YAuZnIn (F-43m)

YAuZnIn was built from ScAuZnIn (F-43m) by replacing Sc by Y.

Method
We optimised the atoms and lattice with plane-wave r2SCAN in our DFT code, keeping the symmetry. For comparison we relaxed it with PBEsol (our DFT code).

Computing times, on virtual CPUs of a shared AMD EPYC server
Method | k-points | One run
r2SCAN (our DFT code) | 10×10×10 | 39 s on 1 CPU
PBEsol (our DFT code) | 10×10×10 | 27 s on 1 CPU
r2SCAN+rVV10 (VASP) | 10×10×10 | not given
SCAN+rVV10 (VASP) | 10×10×10 | not given
HSE06 (our DFT code) | 8×8×8 | 49 s on 4 CPUs
One run is the wall time to compute the 4-atom cell from scratch, at fixed geometry with those k-points, plus any analysis of its bands, orbitals and charges, which differs between methods.

The plasma energy is the unscreened one, from the bands' slopes on the Fermi surface, which was sampled on a fine grid of its own, and not on the k-mesh. It is not the plasmon's energy, which is shifted by transitions between bands. Among metals that have been measured, Drude fits to optical data mostly come within 10% of such values for simple and noble metals. They are up to about 40% lower for transition metals and their compounds, and lower still for strongly correlated ones. Spin-orbit coupling can matter with Au: in tests on metals with 5d elements, it lowered the plasma energy by 5% typically and 17% at most. The resistivity is only the part that phonons cause in a perfect, ordered crystal, by the Boltzmann equation with harmonic phonons and no thermal expansion. In tests, half of 74 compounds measured 1.1 to 2 times r2SCAN's value, or 1.2 to 2.1 times PBEsol's, in part from their defects. A quarter measured more, carbides often several times as much, and a few about a third less than was computed. Spin-orbit coupling is left out, and can matter with Au: in tests with Ta, W, Re, Ir and Pt, leaving it out put the resistivity 4 to 36% low.

Properties
Property | Method and value
Formation energy (eV/atom) | r2SCAN gives −0.587, PBEsol gives −0.560
Volume per atom (Å³) | r2SCAN gives 20.39, PBEsol gives 19.85
Resistivity from phonons at 300 K (mean over directions), in μΩ cm | r2SCAN gives 15.2, PBEsol gives 14.1
Drude plasma energy (mean over directions), in eV | r2SCAN gives 6.18, PBEsol gives 6.06

It has no band gap in r2SCAN, and the states at the Fermi level are mainly Y d and In p. It has none in HSE06 either.

Stability
At 0 K, r2SCAN finds no imaginary vibration in a supercell of 256 atoms.

Structure
The crystal is cubic (F-43m). Its primitive cell in JSON:
{"lattice_angstrom": [[0.0, 3.4421, 3.4421], [3.4421, 0.0, 3.4421], [3.4421, 3.4421, 0.0]], "species": ["Y", "Zn", "In", "Au"], "fractional": [[0.0, 0.0, 0.0], [0.25, 0.25, 0.25], [0.5, 0.5, 0.5], [0.75, 0.75, 0.75]]}